Relaxed structures: PbSbO2Br

One point defect at a time was put into PbSbO2Br: Br vacancy; Sb vacancy; Pb-on-Sb antisite. The perfect cell has 25 atoms. Its lattice was held, and the atoms relaxed.

PbSbO2Br (I4mm), relaxed in PBE (Quantum ESPRESSO):
{"group": "I4mm", "cell": {"a": 3.933, "c": 13.311}, "sites": [["Br", "2a", 0, 0, 0.9968], ["O", "4b", 0, 0.5, 0.2461], ["Pb", "2a", 0, 0, 0.3605], ["Sb", "2a", 0, 0, 0.6747]]}

A neutral Br vacancy in PbSbO2Br (I4mm), 25-atom cell, spin-polarized, relaxed in PBE (Quantum ESPRESSO):
{"group": "I4", "cell": {"a": 8.794, "c": 13.311}, "sites": [["Br", "8c", 0.0995, 0.3034, 0.9054], ["O", "4b", 0, 0.5, 0.1522], ["O", "8c", 0.0998, 0.7992, 0.1494], ["O", "8c", 0.0998, 0.7998, 0.657], ["Pb", "2a", 0, 0, 0.0317], ["Pb", "8c", 0.0999, 0.3006, 0.5431], ["Sb", "2a", 0, 0, 0.7295], ["Sb", "8c", 0.1005, 0.2972, 0.2228]]}

A neutral Sb vacancy in PbSbO2Br (I4mm), 25-atom cell, spin-polarized, relaxed in PBE (Quantum ESPRESSO):
{"group": "I4", "cell": {"a": 8.794, "c": 13.311}, "sites": [["Br", "2a", 0, 0, 0.8179], ["Br", "8c", 0.098, 0.297, 0.2988], ["O", "4b", 0, 0.5, 0.0723], ["O", "8c", 0.0759, 0.7928, 0.5539], ["O", "8c", 0.1236, 0.7661, 0.0346], ["Pb", "2a", 0, 0, 0.4407], ["Pb", "8c", 0.0964, 0.3026, 0.9479], ["Sb", "8c", 0.105, 0.3013, 0.6272]]}

A neutral Pb-on-Sb antisite in PbSbO2Br (I4mm), 25-atom cell, relaxed in PBE (Quantum ESPRESSO):
{"group": "I4", "cell": {"a": 8.794, "c": 13.311}, "sites": [["Br", "2a", 0, 0, 0.8178], ["Br", "8c", 0.0994, 0.2938, 0.2943], ["O", "4b", 0, 0.5, 0.0666], ["O", "8c", 0.0798, 0.7953, 0.5508], ["O", "8c", 0.1173, 0.7801, 0.0446], ["Pb", "2a", 0, 0, 0.1439], ["Pb", "2a", 0, 0, 0.4445], ["Pb", "8c", 0.0985, 0.3034, 0.9428], ["Sb", "8c", 0.1003, 0.3014, 0.6274]]}
